Relaxed structures: Ti3ZrS3Se5

Hydrostatic pressure was applied to Ti3ZrS3Se5. The atoms and the lattice relaxed at each pressure.

Ti3ZrS3Se5 (Cm), at 2 GPa, relaxed in r2SCAN+D3(BJ) (VASP):
{"group": "Cm", "cell": {"a": 23.85, "b": 3.526, "c": 6.101, "beta": 104.72}, "sites": [["S", "2a", 0.0631, 0, 0.3814], ["S", "2a", 0.3108, 0, 0.6445], ["S", "2a", 0.3112, 0.5, 0.1452], ["Se", "2a", 0.0679, 0.5, 0.9131], ["Se", "2a", 0.187, 0, 0.8543], ["Se", "2a", 0.1871, 0.5, 0.3557], ["Se", "2a", 0.4306, 0.5, 0.6082], ["Se", "2a", 0.4315, 0, 0.0861], ["Ti", "2a", 0, 0, 0.0019], ["Ti", "2a", 0.2543, 0, 0.2555], ["Ti", "2a", 0.2546, 0.5, 0.7564], ["Zr", "2a", 0.0017, 0.5, 0.4977]]}

Ti3ZrS3Se5 (Cm), at 2 GPa, relaxed in rev-vdW-DF2 (VASP):
{"group": "Cm", "cell": {"a": 23.813, "b": 3.502, "c": 6.054, "beta": 104.62}, "sites": [["S", "2a", 0.0646, 0, 0.3829], ["S", "2a", 0.312, 0, 0.6459], ["S", "2a", 0.3124, 0.5, 0.1462], ["Se", "2a", 0.0694, 0.5, 0.9143], ["Se", "2a", 0.1855, 0, 0.8529], ["Se", "2a", 0.1856, 0.5, 0.354], ["Se", "2a", 0.4291, 0.5, 0.6065], ["Se", "2a", 0.4302, 0, 0.0847], ["Ti", "2a", 0.0003, 0, 0.0028], ["Ti", "2a", 0.2546, 0, 0.2557], ["Ti", "2a", 0.2546, 0.5, 0.7564], ["Zr", "2a", 0.0017, 0.5, 0.4977]]}

Ti3ZrS3Se5 (Cm), at 4 GPa, relaxed in r2SCAN+D3(BJ) (VASP):
{"group": "Cm", "cell": {"a": 23.399, "b": 3.496, "c": 6.05, "beta": 104.88}, "sites": [["S", "2a", 0.0649, 0, 0.3831], ["S", "2a", 0.3121, 0, 0.646], ["S", "2a", 0.3127, 0.5, 0.1465], ["Se", "2a", 0.0694, 0.5, 0.9147], ["Se", "2a", 0.1855, 0, 0.8528], ["Se", "2a", 0.1857, 0.5, 0.3543], ["Se", "2a", 0.4291, 0.5, 0.6067], ["Se", "2a", 0.43, 0, 0.0848], ["Ti", "2a", 0.0001, 0, 0.0021], ["Ti", "2a", 0.2543, 0, 0.2554], ["Ti", "2a", 0.2544, 0.5, 0.7562], ["Zr", "2a", 0.0018, 0.5, 0.4976]]}

Ti3ZrS3Se5 (Cm), at 4 GPa, relaxed in rev-vdW-DF2 (VASP):
{"group": "Cm", "cell": {"a": 23.392, "b": 3.471, "c": 6.001, "beta": 104.77}, "sites": [["S", "2a", 0.0663, 0, 0.3847], ["S", "2a", 0.3133, 0, 0.6474], ["S", "2a", 0.3139, 0.5, 0.1476], ["Se", "2a", 0.0708, 0.5, 0.916], ["Se", "2a", 0.1841, 0, 0.8515], ["Se", "2a", 0.1843, 0.5, 0.3527], ["Se", "2a", 0.4277, 0.5, 0.605], ["Se", "2a", 0.4287, 0, 0.0835], ["Ti", "2a", 0.0002, 0, 0.0027], ["Ti", "2a", 0.2544, 0.5, 0.7561], ["Ti", "2a", 0.2545, 0, 0.2554], ["Zr", "2a", 0.0017, 0.5, 0.4974]]}

Ti3ZrS3Se5 (Cm), at 8 GPa, relaxed in r2SCAN+D3(BJ) (VASP):
{"group": "Cm", "cell": {"a": 22.812, "b": 3.445, "c": 5.959, "beta": 105.06}, "sites": [["S", "2a", 0.0674, 0, 0.3856], ["S", "2a", 0.314, 0, 0.648], ["S", "2a", 0.3147, 0.5, 0.1483], ["Se", "2a", 0.0714, 0.5, 0.9172], ["Se", "2a", 0.1835, 0, 0.8507], ["Se", "2a", 0.1839, 0.5, 0.3522], ["Se", "2a", 0.427, 0.5, 0.6045], ["Se", "2a", 0.428, 0, 0.083], ["Ti", "2a", 0, 0, 0.0022], ["Ti", "2a", 0.2541, 0.5, 0.7558], ["Ti", "2a", 0.2543, 0, 0.255], ["Zr", "2a", 0.0018, 0.5, 0.4975]]}

Ti3ZrS3Se5 (Cm), at 8 GPa, relaxed in rev-vdW-DF2 (VASP):
{"group": "Cm", "cell": {"a": 22.879, "b": 3.414, "c": 5.907, "beta": 104.91}, "sites": [["S", "2a", 0.1841, 0, 0.8505], ["S", "2a", 0.1849, 0.5, 0.3506], ["S", "2a", 0.4314, 0.5, 0.6129], ["Se", "2a", 0.0733, 0.5, 0.9183], ["Se", "2a", 0.0743, 0, 0.3971], ["Se", "2a", 0.3173, 0, 0.649], ["Se", "2a", 0.3177, 0.5, 0.1506], ["Se", "2a", 0.4274, 0, 0.0818], ["Ti", "2a", 0.2456, 0.5, 0.745], ["Ti", "2a", 0.2458, 0, 0.2441], ["Ti", "2a", 0.4999, 0.5, 0.9974], ["Zr", "2a", 0.4983, 0, 0.5028]]}
